Orthorhombic Sr3Ir2CrO9 from first principles

The starting structure is that of Ba3Ru2CuO9 (Cmcm), with Cu replaced by Cr, Ru replaced by Ir, and Ba replaced by Sr.

Method
VASP relaxed the atoms and the lattice in PBE+U, with PBE PAW potentials (O, Cr_pv, Sr_sv, Ir), a 520 eV cutoff, Gaussian smearing of 0.05 eV, U = 3.7 eV on Cr d and 5×5×2 k-points along the computed cell's own vectors. r2SCAN was run once at that geometry, with no U, from the same starting spins. Its potential for Cr has the 3p shell in the core. The spins are collinear and spin–orbit coupling is left out, so no moment has an orbital part. An atom's moment is the part within a sphere round it, so the atoms' moments needn't add up to the cell's. In a test, such moments on V to Ni lay typically 0.2 to 0.4 μB from measured ordered moments. In a test, a search of spin orders like the one below ended with antiparallel spins for three in four known antiferromagnets, and with parallel ones for seven in eight ferromagnets.

Computing times, on virtual CPUs of a shared Intel Xeon server
Method | k-points | Work | Runs | Total CPU time
PBE+U (VASP) | 5×5×2 | 1 cell of 30 atoms, relaxed | 5 | 7.7 h
r2SCAN (VASP) | 5×5×2 | 1 cell of 30 atoms, fixed geometry | 1 | 3 h
A total includes any relaxation, mostly from another method's geometry, and further runs for band edges, spin states, other properties or references, whose cells and meshes can differ.

A machine-learned potential finds that the relaxed structure, once disturbed, distorts and gains about 22 meV per atom or more. In a metal, r2SCAN tends to overstate moments. The PBE+U formation energy is against the pure elements, each relaxed by the same method but with no U on Cr. It includes the fitted corrections of Wang et al. (2021) that the Materials Project uses: −0.687 eV for each O and −1.999 eV for each Cr. In a test on known compounds, such values lay typically 0.05 eV per atom from measured enthalpies, and over 0.18 in one case of ten. It doesn't show whether the crystal is stable against other compounds.

Results
Net spin moment of the 30-atom cell: PBE+U gives 5.90 μB, r2SCAN gives 4.04 μB
Formation energy: PBE+U gives −2.229 eV/atom
Volume: PBE+U gives 12.86 Å³ per atom

In PBE+U the state given has parallel spins, and no gap or one of under 0.1 eV. Its spins started with sizes of 4 μB on Cr and 1 μB on Ir. The crystal was first relaxed from a start with parallel spins, and one other pattern of signs was then tried at that geometry. The first state is the one given. The other had antiparallel spins that cancel, and lay 2 meV per atom of Cr above it. So small a difference leaves the true order open. The relaxation kept the symmetry of the atoms and their starting spins. Any distortions of under 0.02 Å were then averaged out. r2SCAN reached another spin state than PBE+U did.

Structure
The crystal is orthorhombic, Cmcm (No. 63), with a = 5.627 Å, b = 9.731 Å, c = 14.089 Å. These and the sites are of the conventional cell, and the computed one has 30 atoms.

Element | Site | Position | Spin moment in PBE+U (μB) | Spin moment in r2SCAN (μB)
O | 16h | 0.2493, 0.0651, 0.0896 | 0.01 | −0.03
O | 8f | 0, 0.1852, 0.5656 | 0.01 | 0.01
O | 4c | 0, 0.5029, 1/4 | 0.00 | −0.02
O | 8g | 0.2587, 0.2549, 1/4 | −0.02 | −0.07
Cr | 4a | 0, 0, 0 | 2.83 | 2.64
Sr | 8f | 0, 0.3329, 0.0880 | 0.00 | 0.00
Sr | 4c | 0, 0.0009, 1/4 | 0.00 | 0.00
Ir | 8f | 0, 0.6645, 0.1606 | −0.01 | −0.20